Relaxed structures: Hf3Ir5B2

The amount of Pd in Hf3Ir5B2 was varied, by putting it in place of one Ir atom (12-fold site) in cells of 40 and 20 atoms. In each cell the atoms and the lattice relaxed.

Hf3Ir5B2 (P4/mbm), relaxed in r2SCAN:
{"group": "P4/mbm", "cell": {"a": 9.234, "c": 3.377}, "sites": [["B", "4g", 0.1192, 0.3808, 0], ["Hf", "2a", 0, 0, 0], ["Hf", "4g", 0.1761, 0.6761, 0], ["Ir", "2c", 0, 0.5, 0.5], ["Ir", "8j", 0.0727, 0.2202, 0.5]]}

Hf3Ir5B2 (P4/mbm), relaxed in PBEsol:
{"group": "P4/mbm", "cell": {"a": 9.202, "c": 3.353}, "sites": [["B", "4g", 0.1193, 0.3807, 0], ["Hf", "2a", 0, 0, 0], ["Hf", "4g", 0.1761, 0.6761, 0], ["Ir", "2c", 0, 0.5, 0.5], ["Ir", "8j", 0.0723, 0.2202, 0.5]]}

Hf3Ir5B2 (P4/mbm), relaxed in HSE06:
{"group": "P4/mbm", "cell": {"a": 9.22, "c": 3.37}, "sites": [["B", "4g", 0.1187, 0.3813, 0], ["Hf", "2a", 0, 0, 0], ["Hf", "4g", 0.1762, 0.6762, 0], ["Ir", "2c", 0, 0.5, 0.5], ["Ir", "8j", 0.0726, 0.2206, 0.5]]}

Pd substituting for Ir (12-fold site) in Hf3Ir5B2 (P4/mbm), 5% Pd, relaxed in r2SCAN:
40
Lattice="0 0 6.78 9.2246 0.0002 0 0.0002 9.2196 0" pbc="T T T"
B 5.706 1.093 0.003
Hf 4.609 4.611 0.011
B 8.116 5.703 0.004
Hf 6.235 7.597 0
Ir 7.209 0.635 1.695
Pd 0.612 1.977 1.695
Ir 5.312 2.561 1.695
Ir 2.569 3.843 1.695
Ir 0.017 4.571 1.695
Ir 6.652 5.289 1.695
Ir 3.907 6.63 1.695
Ir 8.593 7.167 1.695
Ir 2.024 8.582 1.695
Ir 4.619 9.201 1.695
B 5.706 1.093 3.387
Hf 2.999 1.624 3.4
Hf 7.587 2.997 3.401
B 1.124 3.561 3.429
Hf 4.609 4.611 3.379
B 8.116 5.703 3.386
Hf 1.622 6.243 3.392
Hf 6.235 7.597 3.39
B 3.518 8.123 3.393
Hf 9.221 9.214 3.403
Ir 4.606 0.014 5.085
Ir 7.182 0.703 5.085
Ir 0.699 2.044 5.085
Ir 5.257 2.602 5.085
Ir 2.593 3.996 5.085
Ir 0 4.632 5.085
Ir 6.639 5.266 5.085
Ir 3.975 6.643 5.085
Ir 8.525 7.202 5.085
Ir 2.033 8.524 5.085
B 1.124 3.561 6.741
Hf 2.999 1.624 6.77
Hf 7.587 2.997 6.769
Hf 1.622 6.243 6.778
B 3.518 8.123 6.777
Hf 9.221 9.214 6.767

Pd substituting for Ir (12-fold site) in Hf3Ir5B2 (P4/mbm), 5% Pd, relaxed in PBEsol:
40
Lattice="0 0 6.7441 9.1842 0.0003 0 0.0003 9.1787 0" pbc="T T T"
B 5.684 1.09 0.003
Hf 4.589 4.59 0.01
B 8.08 5.681 0.004
Hf 6.207 7.562 0
Ir 7.174 0.641 1.686
Pd 0.617 1.977 1.686
Ir 5.277 2.555 1.686
Ir 2.558 3.843 1.686
Ir 0.014 4.557 1.686
Ir 6.619 5.258 1.686
Ir 3.902 6.601 1.686
Ir 8.547 7.139 1.686
Ir 2.015 8.538 1.686
Ir 4.597 9.164 1.686
B 5.684 1.09 3.369
Hf 2.987 1.617 3.383
Hf 7.554 2.984 3.383
B 1.119 3.542 3.406
Hf 4.589 4.59 3.362
B 8.08 5.681 3.368
Hf 1.616 6.213 3.373
Hf 6.207 7.562 3.372
B 3.5 8.085 3.374
Hf 9.181 9.174 3.383
Ir 4.588 0.011 5.058
Ir 7.155 0.687 5.058
Ir 0.689 2.029 5.058
Ir 5.241 2.586 5.058
Ir 2.581 3.968 5.058
Ir -0.001 4.604 5.058
Ir 6.611 5.245 5.058
Ir 3.95 6.613 5.058
Ir 8.5 7.167 5.058
Ir 2.023 8.498 5.058
Hf 2.987 1.617 6.733
Hf 7.554 2.984 6.733
B 1.119 3.542 6.71
Hf 1.616 6.213 6.743
B 3.5 8.085 6.742
Hf 9.181 9.174 6.733

Pd substituting for Ir (12-fold site) in Hf3Ir5B2 (P4/mbm), 5% Pd, relaxed in HSE06:
40
Lattice="0 0 6.7618 9.2143 0.0001 0 0.0001 9.2082 0" pbc="T T T"
B 5.695 1.089 0.003
Hf 4.605 4.605 0.01
B 8.111 5.69 0.002
Hf 6.229 7.587 0
Ir 7.193 0.635 1.69
Pd 0.614 1.977 1.69
Ir 5.299 2.553 1.69
Ir 2.563 3.85 1.69
Ir 0.018 4.565 1.69
Ir 6.648 5.273 1.69
Ir 3.912 6.624 1.69
Ir 8.577 7.153 1.69
Ir 2.026 8.56 1.69
Ir 4.611 9.189 1.69
B 5.695 1.089 3.378
Hf 2.993 1.624 3.392
Hf 7.582 2.991 3.393
B 1.116 3.556 3.42
Hf 4.605 4.605 3.371
B 8.111 5.69 3.379
Hf 1.619 6.234 3.382
Hf 6.229 7.587 3.38
B 3.518 8.117 3.384
Hf 9.211 9.204 3.393
Ir 4.603 0.015 5.071
Ir 7.172 0.698 5.071
Ir 0.693 2.049 5.071
Ir 5.257 2.595 5.071
Ir 2.585 3.989 5.071
Ir 0 4.63 5.071
Ir 6.639 5.267 5.071
Ir 3.964 6.642 5.071
Ir 8.524 7.192 5.071
Ir 2.036 8.525 5.071
B 1.116 3.556 6.723
Hf 9.211 9.204 6.75
Hf 2.993 1.624 6.751
Hf 7.582 2.991 6.75
Hf 1.619 6.234 6.761
B 3.518 8.117 6.759

Pd substituting for Ir (12-fold site) in Hf3Ir5B2 (P4/mbm), 10% Pd, relaxed in r2SCAN:
20
Lattice="0 0 3.4135 9.2073 -0.0001 0 -0.0001 9.1889 0" pbc="T T T"
B 5.704 1.094 0
Hf 3.02 1.616 0
Hf 7.561 2.995 0
B 1.138 3.587 0
Hf 4.6 4.597 0
B 8.095 5.683 0
Hf 1.612 6.23 0
Hf 6.221 7.569 0
B 3.506 8.092 0
Hf 9.196 9.178 0
Ir 7.184 0.664 1.707
Pd 0.648 1.989 1.707
Ir 5.273 2.576 1.707
Ir 2.578 3.891 1.707
Ir 0.015 4.584 1.707
Ir 6.634 5.258 1.707
Ir 3.927 6.605 1.707
Ir 8.542 7.158 1.707
Ir 2.017 8.529 1.707
Ir 4.601 9.181 1.707

Pd substituting for Ir (12-fold site) in Hf3Ir5B2 (P4/mbm), 10% Pd, relaxed in PBEsol:
20
Lattice="0 0 3.3897 9.172 0 0 0 9.1552 0" pbc="T T T"
B 5.682 1.092 0
Hf 3.004 1.614 0
Hf 7.535 2.986 0
B 1.128 3.56 0
Hf 4.582 4.58 0
B 8.064 5.663 0
Hf 1.609 6.197 0
Hf 6.196 7.541 0
B 3.487 8.063 0
Hf 9.163 9.144 0
Ir 7.158 0.66 1.695
Pd 0.644 1.985 1.695
Ir 5.252 2.566 1.695
Ir 2.569 3.882 1.695
Ir 0.013 4.568 1.695
Ir 6.608 5.238 1.695
Ir 3.917 6.585 1.695
Ir 8.512 7.132 1.695
Ir 2.011 8.501 1.695
Ir 4.586 9.149 1.695

Pd substituting for Ir (12-fold site) in Hf3Ir5B2 (P4/mbm), 10% Pd, relaxed in HSE06:
20
Lattice="0 0 3.4092 9.1943 -0.001 0 -0.0009 9.1732 0" pbc="T T T"
B 5.691 1.085 0
Hf 3.016 1.611 0
Hf 7.546 2.987 0
B 1.135 3.594 0
Hf 4.593 4.589 0
B 8.089 5.665 0
Hf 1.609 6.226 0
Hf 6.214 7.553 0
B 3.508 8.082 0
Hf 9.182 9.162 0
Ir 7.168 0.662 1.705
Pd 0.647 1.989 1.705
Ir 5.262 2.566 1.705
Ir 2.567 3.887 1.705
Ir 0.015 4.576 1.705
Ir 6.629 5.247 1.705
Ir 3.921 6.596 1.705
Ir 8.53 7.141 1.705
Ir 2.018 8.513 1.705
Ir 4.593 9.165 1.705
